Relaxed structures: MgRh2

The amount of Pb in MgRh2 was varied, by putting it in place of one Mg atom in cells of 48, 24 and 12 atoms. In each cell the atoms and the lattice relaxed.

MgRh2 (Fd-3m), relaxed in WC (GPAW):
{"group": "Fd-3m", "origin": 2, "cell": {"a": 7.248}, "sites": [["Mg", "8a", 0.125, 0.125, 0.125], ["Rh", "16d", 0, 0, 0.5]]}

MgRh2 (Fd-3m), relaxed in TPSS (VASP):
{"group": "Fd-3m", "origin": 2, "cell": {"a": 7.274}, "sites": [["Mg", "8a", 0.125, 0.125, 0.125], ["Rh", "16d", 0, 0, 0.5]]}

Pb substituting for Mg in MgRh2 (Fd-3m), 6.25% Pb, relaxed in r2SCAN (our DFT code):
{"group": "F-43m", "cell": {"a": 14.505}, "sites": [["Mg", "4c", 0.25, 0.25, 0.25], ["Mg", "16e", 0.122, 0.122, 0.878], ["Mg", "16e", 0.1252, 0.1252, 0.3748], ["Mg", "24f", 0, 0, 0.2506], ["Pb", "4d", 0.25, 0.25, 0.75], ["Rh", "16e", 0.0623, 0.0623, 0.5623], ["Rh", "16e", 0.0626, 0.0626, 0.0626], ["Rh", "48h", 0.0613, 0.187, 0.687], ["Rh", "48h", 0.0626, 0.1875, 0.1875]]}

Pb substituting for Mg in MgRh2 (Fd-3m), 6.25% Pb, relaxed in PBEsol (our DFT code):
{"group": "F-43m", "cell": {"a": 14.453}, "sites": [["Mg", "4c", 0.25, 0.25, 0.25], ["Mg", "16e", 0.1223, 0.1223, 0.8777], ["Mg", "16e", 0.1253, 0.1253, 0.3747], ["Mg", "24f", 0, 0, 0.2505], ["Pb", "4d", 0.25, 0.25, 0.75], ["Rh", "16e", 0.0623, 0.0623, 0.5623], ["Rh", "16e", 0.0626, 0.0626, 0.0626], ["Rh", "48h", 0.0612, 0.1869, 0.6869], ["Rh", "48h", 0.0625, 0.1874, 0.1874]]}

Pb substituting for Mg in MgRh2 (Fd-3m), 6.25% Pb, relaxed in HSE06 (our DFT code):
{"group": "F-43m", "cell": {"a": 14.458}, "sites": [["Mg", "4c", 0.25, 0.25, 0.25], ["Mg", "16e", 0.1219, 0.1219, 0.8781], ["Mg", "16e", 0.1252, 0.1252, 0.3748], ["Mg", "24f", 0, 0, 0.2509], ["Pb", "4d", 0.25, 0.25, 0.75], ["Rh", "16e", 0.0623, 0.0623, 0.5623], ["Rh", "16e", 0.0626, 0.0626, 0.0626], ["Rh", "48h", 0.0619, 0.1873, 0.6873], ["Rh", "48h", 0.0629, 0.1876, 0.1876]]}

Pb substituting for Mg in MgRh2 (Fd-3m), 12.5% Pb, relaxed in r2SCAN (our DFT code):
{"group": "P-43m", "cell": {"a": 7.269}, "sites": [["Mg", "3d", 0, 0, 0.5], ["Mg", "4e", 0.2445, 0.2445, 0.2445], ["Pb", "1b", 0.5, 0.5, 0.5], ["Rh", "4e", 0.1247, 0.1247, 0.8753], ["Rh", "12i", 0.1227, 0.3737, 0.6263]]}

Pb substituting for Mg in MgRh2 (Fd-3m), 12.5% Pb, relaxed in PBEsol (our DFT code):
{"group": "P-43m", "cell": {"a": 7.242}, "sites": [["Mg", "3d", 0, 0, 0.5], ["Mg", "4e", 0.2451, 0.2451, 0.2451], ["Pb", "1b", 0.5, 0.5, 0.5], ["Rh", "4e", 0.1248, 0.1248, 0.8752], ["Rh", "12i", 0.1226, 0.3737, 0.6263]]}

Pb substituting for Mg in MgRh2 (Fd-3m), 12.5% Pb, relaxed in HSE06 (our DFT code):
{"group": "P-43m", "cell": {"a": 7.246}, "sites": [["Mg", "3d", 0, 0, 0.5], ["Mg", "4e", 0.2444, 0.2444, 0.2444], ["Pb", "1b", 0.5, 0.5, 0.5], ["Rh", "4e", 0.1247, 0.1247, 0.8753], ["Rh", "12i", 0.1239, 0.3743, 0.6257]]}

Pb substituting for Mg in MgRh2 (Fd-3m), 25% Pb, relaxed in r2SCAN (our DFT code):
12
Lattice="3.647 -0.0246 3.6382 3.6153 0.0246 -3.6065 -0.0003 7.3312 -0.049" pbc="T T T"
Mg 3.668 3.636 -3.544
Rh 3.033 6.34 -2.678
Rh 6.167 0.777 -0.88
Rh 4.324 2.601 -0.857
Rh 2.621 4.554 -0.782
Mg 3.537 0.064 -0.005
Rh 0.92 1.075 0.691
Rh 4.716 4.564 0.787
Rh 2.787 2.815 1.186
Mg 5.434 1.823 1.745
Pb 1.914 5.446 1.853
Rh 4.604 6.517 2.472

Pb substituting for Mg in MgRh2 (Fd-3m), 25% Pb, relaxed in PBEsol (our DFT code):
12
Lattice="3.6136 -0.0185 3.6143 3.6243 0.0225 -3.6249 0.0041 7.2736 -0.0411" pbc="T T T"
Mg 3.635 3.605 -3.561
Rh 2.988 6.328 -2.644
Rh 6.187 0.783 -0.901
Rh 4.378 2.596 -0.863
Rh 2.572 4.438 -0.865
Mg 3.574 0.053 -0.001
Rh 0.941 1.066 0.708
Rh 4.649 4.611 0.696
Rh 2.792 2.797 1.14
Mg 5.424 1.796 1.742
Pb 1.893 5.424 1.788
Rh 4.57 6.424 2.539

Pb substituting for Mg in MgRh2 (Fd-3m), 25% Pb, relaxed in WC (GPAW):
12
Lattice="3.6376 -0.0211 3.6347 3.6343 0.0214 -3.6314 0.0002 7.3146 -0.0426" pbc="T T T"
Mg 3.663 3.635 -3.569
Rh 3.008 6.362 -2.653
Rh 6.198 0.778 -0.904
Rh 4.372 2.594 -0.861
Rh 2.601 4.489 -0.84
Mg 3.574 0.047 0.003
Rh 0.935 1.079 0.693
Rh 4.698 4.599 0.728
Rh 2.798 2.815 1.164
Mg 5.45 1.809 1.746
Pb 1.899 5.448 1.816
Rh 4.588 6.466 2.53

Pb substituting for Mg in MgRh2 (Fd-3m), 25% Pb, relaxed in TPSS (VASP):
12
Lattice="3.6433 -0.0124 3.6454 3.6572 0.0124 -3.6593 0 7.3263 -0.0248" pbc="T T T"
Mg 3.656 3.622 -3.588
Rh 2.994 6.376 -2.646
Rh 6.25 0.784 -0.908
Rh 4.435 2.625 -0.871
Rh 2.579 4.443 -0.885
Mg 3.618 0.055 -0.001
Rh 0.956 1.072 0.725
Rh 4.661 4.665 0.703
Rh 2.831 2.812 1.153
Mg 5.475 1.802 1.765
Pb 1.9 5.468 1.802
Rh 4.601 6.462 2.598

Pb substituting for Mg in MgRh2 (Fd-3m), 25% Pb, relaxed in HSE06 (our DFT code):
12
Lattice="3.6525 -0.0212 3.6361 3.5491 0.0161 -3.5326 -0.0059 7.3726 -0.0362" pbc="T T T"
Rh 3.026 6.331 -2.655
Pb 5.465 5.486 -1.601
Rh 6.065 0.747 -0.845
Rh 4.193 2.605 -0.811
Rh 2.67 4.679 -0.66
Mg 3.446 0.079 -0.012
Mg 0.128 3.649 0.077
Rh 0.897 1.083 0.666
Rh 4.736 4.503 0.919
Rh 2.742 2.859 1.273
Mg 5.378 1.812 1.717
Rh 4.583 6.576 2.423
